Tetragonal Ta3Nb4N7 from first principles

Ta3Nb4N7 was built from Ta3Nb4N7 (I4/mmm; itself made from NbN by substitution) by rearranging the Nb and Ta atoms into a pattern of space group I4mm.

We optimised the atoms and lattice with plane-wave PBE in VASP, keeping the symmetry. For comparison we relaxed it with the machine-learned potential PET-OMat-S.

Computing times, on virtual CPUs of a shared server
Method | k-points | One run
PBE (VASP) | 10×10×10 | 4.5 min on 8 CPUs
TPSS (VASP) | 10×10×10 | 5.9 min on 16 CPUs
PET-OMat-S | n/a | under 1 s on 1 CPU
One run is the wall time to compute the 14-atom cell from scratch, at fixed geometry with those k-points, plus any analysis of its bands, orbitals and charges, which differs between methods.

The density of states is a broadened average over interpolated bands, and can be 20% or more from the value at the Fermi level itself. The k-mesh alone can make changes of about 3% in the density of states, so its trend here is hardly resolved.

The crystal is tetragonal (I4mm). Its primitive cell in fractional coordinates:
a, b, c = 3.109, 3.109, 15.825 Å; α, β, γ = 95.64°, 84.36°, 90°
N 0.6515 0.3485 0.697
N 0.0701 0.9299 0.8599
N 0.5064 0.4936 0.9872
N 0.9276 0.0724 0.1447
N 0.3605 0.6395 0.279
N 0.7922 0.2078 0.4155
N 0.2138 0.7862 0.5724
Nb 0.5782 0.4218 0.8436
Nb 0.4353 0.5647 0.1293
Nb 0.2869 0.7131 0.4262
Nb 0.9986 0.0014 0.0028
Ta 0.7228 0.2772 0.5543
Ta 0.86 0.14 0.28
Ta 0.1411 0.8589 0.7178

At 0 K, PET-OMat-S finds it unstable, with imaginary vibration in a supercell of 56 atoms (down to 139i cm⁻¹). In PBE another ordering, of space group I4/mmm, lies 5 meV/atom lower.

Method | Formation energy (eV/atom) | Volume per atom (Å³) | Bulk modulus (GPa) | Density of states within 0.4 eV of E_F (states/eV per atom)
PBE | −0.965 | 10.82 | n/a | 0.46
PET-OMat-S | −0.980 | 10.98 | 297 | n/a

It has no band gap in PBE, and the states at the Fermi level are mainly Nb d and Ta d.